Relaxed structures: TaNi7

In TaNi7, one Ni atom in 21 (site 1 of 3) was replaced by Cu or Pd. All runs used one cell of 24 atoms, in which the atoms and the lattice relaxed.

Cu substituting for Ni (site 1 of 3) in TaNi7 (P-6m2), 1 in 21, relaxed in r2SCAN:
{"group": "R32", "cell": {"a": 8.758, "c": 12.223}, "sites": [["Cu", "3b", 0, 0, 0.5], ["Ni", "6c", 0, 0, 0.1666], ["Ni", "9d", 0, 0.1647, 0], ["Ni", "9e", 0, 0.4942, 0.5], ["Ni", "18f", 0, 0.1657, 0.3325], ["Ni", "18f", 0.0015, 0.4946, 0.8331], ["Ta", "9d", 0, 0.6666, 0]]}

Cu substituting for Ni (site 1 of 3) in TaNi7 (P-6m2), 1 in 21, relaxed in PBEsol:
{"group": "R32", "cell": {"a": 8.735, "c": 12.196}, "sites": [["Cu", "3a", 0, 0, 0], ["Ni", "6c", 0, 0, 0.3334], ["Ni", "9d", 0, 0.4943, 0], ["Ni", "9e", 0, 0.1647, 0.5], ["Ni", "18f", 0, 0.1658, 0.8325], ["Ni", "18f", 0.0015, 0.4947, 0.3331], ["Ta", "9e", 0, 0.6666, 0.5]]}

Pd substituting for Ni (site 1 of 3) in TaNi7 (P-6m2), 1 in 21, relaxed in r2SCAN:
{"group": "R32", "cell": {"a": 8.78, "c": 12.304}, "sites": [["Ni", "6c", 0, 0, 0.1661], ["Ni", "9d", 0, 0.1639, 0], ["Ni", "9e", 0, 0.4955, 0.5], ["Ni", "18f", 0.0008, 0.1679, 0.6696], ["Ni", "18f", 0.0049, 0.4959, 0.8327], ["Pd", "3b", 0, 0, 0.5], ["Ta", "9d", 0, 0.6661, 0]]}

Pd substituting for Ni (site 1 of 3) in TaNi7 (P-6m2), 1 in 21, relaxed in PBEsol:
{"group": "R32", "cell": {"a": 8.756, "c": 12.272}, "sites": [["Ni", "6c", 0, 0, 0.1662], ["Ni", "9d", 0, 0.164, 0], ["Ni", "9e", 0, 0.4956, 0.5], ["Ni", "18f", 0.0007, 0.1678, 0.6695], ["Ni", "18f", 0.0046, 0.4959, 0.8327], ["Pd", "3b", 0, 0, 0.5], ["Ta", "9d", 0, 0.6661, 0]]}
